Relaxed structures: C2H6Cd

Shear strain was applied to C2H6Cd between [010] and [100]. The strain is the decrease of the right angle between them, in hundredths of a radian. Only the atoms relaxed in the strained cells.

C2H6Cd (P21/c), relaxed in r2SCAN+D3(BJ) (our DFT code):
{"group": "P2_1/c", "cell": {"a": 7.003, "b": 7.455, "c": 7.775, "beta": 117.62}, "sites": [["C", "4e", 0.0533, 0.5977, 0.299], ["C", "4e", 0.4637, 0.1862, 0.6634], ["Cd", "4e", 0.2594, 0.1076, 0.982], ["H", "4e", 0.0673, 0.7199, 0.3815], ["H", "4e", 0.0964, 0.6295, 0.1844], ["H", "4e", 0.1134, 0.0505, 0.2685], ["H", "4e", 0.3651, 0.0712, 0.6593], ["H", "4e", 0.4223, 0.6424, 0.887], ["H", "4e", 0.4465, 0.7344, 0.6878]]}

C2H6Cd (P21/c), +2.25% shear strain between [010] and [100], relaxed in HSE06+D3 (VASP):
{"group": "P-1", "cell": {"a": 7.353, "b": 7.58, "c": 7.805, "alpha": 89.42, "beta": 63.8, "gamma": 88.71}, "sites": [["C", "2i", 0.2037, 0.8113, 0.3369], ["C", "2i", 0.2438, 0.4018, 0.6979], ["C", "2i", 0.2571, 0.9031, 0.803], ["C", "2i", 0.294, 0.3089, 0.161], ["Cd", "2i", 0.2256, 0.607, 0.5167], ["Cd", "2i", 0.2732, 0.1061, 0.9832], ["H", "2i", 0.0467, 0.8562, 0.3855], ["H", "2i", 0.0916, 0.3704, 0.8059], ["H", "2i", 0.1661, 0.9502, 0.7321], ["H", "2i", 0.1902, 0.7845, 0.8855], ["H", "2i", 0.203, 0.4234, 0.1572], ["H", "2i", 0.239, 0.2614, 0.3076], ["H", "2i", 0.2609, 0.7629, 0.1908], ["H", "2i", 0.2927, 0.9233, 0.3408], ["H", "2i", 0.3137, 0.2824, 0.6159], ["H", "2i", 0.3324, 0.446, 0.7703], ["H", "2i", 0.4091, 0.869, 0.6939], ["H", "2i", 0.4505, 0.3499, 0.1108]]}

C2H6Cd (P21/c), +2.25% shear strain between [010] and [100], relaxed in rVV10 (our DFT code):
{"group": "P-1", "cell": {"a": 7.087, "b": 7.514, "c": 7.828, "alpha": 89.43, "beta": 63.73, "gamma": 88.71}, "sites": [["C", "2i", 0.1933, 0.8168, 0.3396], ["C", "2i", 0.2436, 0.3979, 0.6986], ["C", "2i", 0.2584, 0.8991, 0.8003], ["C", "2i", 0.3034, 0.3146, 0.157], ["Cd", "2i", 0.2177, 0.6065, 0.5182], ["Cd", "2i", 0.2809, 0.1055, 0.9804], ["H", "2i", 0.0293, 0.863, 0.3911], ["H", "2i", 0.0863, 0.3662, 0.81], ["H", "2i", 0.1577, 0.948, 0.7354], ["H", "2i", 0.1922, 0.7783, 0.8837], ["H", "2i", 0.2056, 0.4286, 0.1533], ["H", "2i", 0.2482, 0.2664, 0.3038], ["H", "2i", 0.2511, 0.7674, 0.1932], ["H", "2i", 0.2886, 0.9285, 0.3432], ["H", "2i", 0.3154, 0.2772, 0.6148], ["H", "2i", 0.3402, 0.4448, 0.7662], ["H", "2i", 0.4157, 0.8666, 0.6868], ["H", "2i", 0.4667, 0.3575, 0.1037]]}

C2H6Cd (P21/c), +2.25% shear strain between [010] and [100], relaxed in r2SCAN+D3(BJ) (our DFT code):
{"group": "P-1", "cell": {"a": 7.002, "b": 7.435, "c": 7.706, "alpha": 89.43, "beta": 63.81, "gamma": 88.71}, "sites": [["C", "2i", 0.2002, 0.8144, 0.3367], ["C", "2i", 0.2478, 0.3977, 0.6993], ["C", "2i", 0.2546, 0.8993, 0.8008], ["C", "2i", 0.2974, 0.3123, 0.1612], ["Cd", "2i", 0.2234, 0.6058, 0.5175], ["Cd", "2i", 0.2766, 0.1047, 0.9822], ["H", "2i", 0.0357, 0.8611, 0.3862], ["H", "2i", 0.0897, 0.3655, 0.8113], ["H", "2i", 0.1543, 0.9478, 0.7339], ["H", "2i", 0.1881, 0.777, 0.8829], ["H", "2i", 0.2004, 0.4278, 0.157], ["H", "2i", 0.2403, 0.2649, 0.3098], ["H", "2i", 0.2599, 0.766, 0.1885], ["H", "2i", 0.2944, 0.9278, 0.3411], ["H", "2i", 0.32, 0.2755, 0.6168], ["H", "2i", 0.3435, 0.4437, 0.7696], ["H", "2i", 0.4125, 0.8664, 0.6863], ["H", "2i", 0.461, 0.356, 0.1102]]}

C2H6Cd (P21/c), +4.5% shear strain between [010] and [100], relaxed in HSE06+D3 (VASP):
{"group": "P-1", "cell": {"a": 7.354, "b": 7.582, "c": 7.806, "alpha": 88.84, "beta": 63.79, "gamma": 87.42}, "sites": [["C", "2i", 0.2027, 0.8109, 0.3358], ["C", "2i", 0.2424, 0.3997, 0.6995], ["C", "2i", 0.2584, 0.9029, 0.8023], ["C", "2i", 0.2922, 0.3061, 0.1604], ["Cd", "2i", 0.2244, 0.606, 0.5172], ["Cd", "2i", 0.2724, 0.1044, 0.9832], ["H", "2i", 0.0457, 0.8584, 0.3835], ["H", "2i", 0.0899, 0.3704, 0.8068], ["H", "2i", 0.1645, 0.951, 0.7336], ["H", "2i", 0.1954, 0.7836, 0.8842], ["H", "2i", 0.1988, 0.4214, 0.1578], ["H", "2i", 0.2398, 0.2585, 0.3068], ["H", "2i", 0.2607, 0.7615, 0.1901], ["H", "2i", 0.2916, 0.9211, 0.3392], ["H", "2i", 0.3134, 0.2798, 0.6179], ["H", "2i", 0.3299, 0.4422, 0.7727], ["H", "2i", 0.4104, 0.8694, 0.6913], ["H", "2i", 0.4482, 0.3464, 0.1085]]}

C2H6Cd (P21/c), +4.5% shear strain between [010] and [100], relaxed in rVV10 (our DFT code):
{"group": "P-1", "cell": {"a": 7.088, "b": 7.516, "c": 7.828, "alpha": 88.86, "beta": 63.73, "gamma": 87.42}, "sites": [["C", "2i", 0.1915, 0.8172, 0.3383], ["C", "2i", 0.2447, 0.3963, 0.698], ["C", "2i", 0.259, 0.8989, 0.8], ["C", "2i", 0.3018, 0.313, 0.1549], ["Cd", "2i", 0.2173, 0.6063, 0.5176], ["Cd", "2i", 0.2802, 0.1041, 0.9796], ["H", "2i", 0.0272, 0.8653, 0.3893], ["H", "2i", 0.0873, 0.3653, 0.8083], ["H", "2i", 0.156, 0.9488, 0.7367], ["H", "2i", 0.1957, 0.7779, 0.8832], ["H", "2i", 0.2022, 0.4279, 0.1515], ["H", "2i", 0.2485, 0.2654, 0.3019], ["H", "2i", 0.2503, 0.7674, 0.1921], ["H", "2i", 0.2859, 0.9278, 0.3418], ["H", "2i", 0.3192, 0.2756, 0.6142], ["H", "2i", 0.3393, 0.4421, 0.767], ["H", "2i", 0.4162, 0.866, 0.6852], ["H", "2i", 0.4647, 0.3546, 0.1003]]}

C2H6Cd (P21/c), +4.5% shear strain between [010] and [100], relaxed in r2SCAN+D3(BJ) (our DFT code):
{"group": "P-1", "cell": {"a": 7.003, "b": 7.436, "c": 7.707, "alpha": 88.86, "beta": 63.81, "gamma": 87.42}, "sites": [["C", "2i", 0.2018, 0.8132, 0.3349], ["C", "2i", 0.2484, 0.3953, 0.7011], ["C", "2i", 0.255, 0.8991, 0.8013], ["C", "2i", 0.2936, 0.3092, 0.1627], ["Cd", "2i", 0.2246, 0.6041, 0.5176], ["Cd", "2i", 0.2744, 0.1024, 0.984], ["H", "2i", 0.0373, 0.862, 0.3828], ["H", "2i", 0.0893, 0.3639, 0.8105], ["H", "2i", 0.1539, 0.9493, 0.7348], ["H", "2i", 0.1905, 0.7765, 0.8825], ["H", "2i", 0.1951, 0.4256, 0.1586], ["H", "2i", 0.2377, 0.2619, 0.3114], ["H", "2i", 0.2634, 0.7638, 0.187], ["H", "2i", 0.2951, 0.9253, 0.3394], ["H", "2i", 0.324, 0.2729, 0.6192], ["H", "2i", 0.3403, 0.4404, 0.7744], ["H", "2i", 0.4132, 0.8657, 0.6863], ["H", "2i", 0.4568, 0.3515, 0.1111]]}

C2H6Cd (P21/c), +6.75% shear strain between [010] and [100], relaxed in HSE06+D3 (VASP):
{"group": "P-1", "cell": {"a": 7.356, "b": 7.584, "c": 7.806, "alpha": 88.26, "beta": 63.79, "gamma": 86.13}, "sites": [["C", "2i", 0.2022, 0.8178, 0.3291], ["C", "2i", 0.2451, 0.4049, 0.6933], ["C", "2i", 0.2604, 0.911, 0.797], ["C", "2i", 0.2901, 0.3085, 0.1586], ["Cd", "2i", 0.2252, 0.6124, 0.511], ["Cd", "2i", 0.2722, 0.1098, 0.9795], ["H", "2i", 0.0441, 0.8641, 0.3742], ["H", "2i", 0.0928, 0.3711, 0.7953], ["H", "2i", 0.1631, 0.9605, 0.7312], ["H", "2i", 0.1969, 0.4261, 0.1564], ["H", "2i", 0.2018, 0.7904, 0.8771], ["H", "2i", 0.2372, 0.2599, 0.3049], ["H", "2i", 0.2649, 0.7692, 0.1828], ["H", "2i", 0.286, 0.9289, 0.3354], ["H", "2i", 0.3248, 0.4488, 0.7724], ["H", "2i", 0.325, 0.2869, 0.6105], ["H", "2i", 0.4123, 0.8788, 0.6836], ["H", "2i", 0.4463, 0.3459, 0.108]]}

C2H6Cd (P21/c), +6.75% shear strain between [010] and [100], relaxed in rVV10 (our DFT code):
{"group": "P-1", "cell": {"a": 7.09, "b": 7.518, "c": 7.828, "alpha": 88.29, "beta": 63.72, "gamma": 86.13}, "sites": [["C", "2i", 0.191, 0.8164, 0.3362], ["C", "2i", 0.2463, 0.3906, 0.6943], ["C", "2i", 0.2596, 0.8937, 0.7983], ["C", "2i", 0.2981, 0.3086, 0.1504], ["Cd", "2i", 0.2175, 0.6029, 0.5147], ["Cd", "2i", 0.2788, 0.0988, 0.9769], ["H", "2i", 0.0267, 0.868, 0.3882], ["H", "2i", 0.0885, 0.3597, 0.8026], ["H", "2i", 0.1555, 0.9441, 0.7351], ["H", "2i", 0.1953, 0.4233, 0.1472], ["H", "2i", 0.1987, 0.7727, 0.8815], ["H", "2i", 0.2472, 0.2617, 0.2975], ["H", "2i", 0.2488, 0.7667, 0.1903], ["H", "2i", 0.2865, 0.9243, 0.3392], ["H", "2i", 0.3241, 0.2702, 0.61], ["H", "2i", 0.3379, 0.4349, 0.7657], ["H", "2i", 0.4172, 0.8601, 0.6833], ["H", "2i", 0.46, 0.3504, 0.0944]]}

C2H6Cd (P21/c), +6.75% shear strain between [010] and [100], relaxed in r2SCAN+D3(BJ) (our DFT code):
{"group": "P-1", "cell": {"a": 7.005, "b": 7.439, "c": 7.707, "alpha": 88.29, "beta": 63.8, "gamma": 86.13}, "sites": [["C", "2i", 0.2034, 0.8113, 0.3338], ["C", "2i", 0.2491, 0.3895, 0.7006], ["C", "2i", 0.2556, 0.8953, 0.8017], ["C", "2i", 0.289, 0.3049, 0.1622], ["Cd", "2i", 0.2256, 0.6004, 0.5168], ["Cd", "2i", 0.2723, 0.0976, 0.9848], ["H", "2i", 0.039, 0.8638, 0.3816], ["H", "2i", 0.0893, 0.3581, 0.8067], ["H", "2i", 0.1544, 0.947, 0.7346], ["H", "2i", 0.1872, 0.4213, 0.1586], ["H", "2i", 0.1924, 0.7727, 0.8825], ["H", "2i", 0.2357, 0.2582, 0.311], ["H", "2i", 0.2648, 0.7614, 0.1862], ["H", "2i", 0.2976, 0.9208, 0.3378], ["H", "2i", 0.329, 0.2674, 0.6188], ["H", "2i", 0.3364, 0.4334, 0.7777], ["H", "2i", 0.4145, 0.8609, 0.687], ["H", "2i", 0.4512, 0.3476, 0.1092]]}
